Relaxed structures: MgCdCl4

Sheets with different numbers of (100) layers were taken from layered MgCdCl4, stacked as in the bulk. Indices refer to the conventional cell of the ordered crystal (C2/m). On the hexagonal axes of the simpler crystal in which Mg and Cd aren't told apart, (100) is of the type {0001}. Each sheet stands free in vacuum, and its atoms and in-plane lattice relaxed.

MgCdCl4 (C2/m), relaxed in PBE+D3(BJ) (VASP):
{"group": "C2/m", "cell": {"a": 11.872, "b": 3.725, "c": 6.506, "beta": 100.62}, "sites": [["Cd", "2d", 0, 0.5, 0.5], ["Cl", "4i", 0.1189, 0.5, 0.8869], ["Cl", "4i", 0.1231, 0, 0.3585], ["Mg", "2a", 0, 0, 0]]}
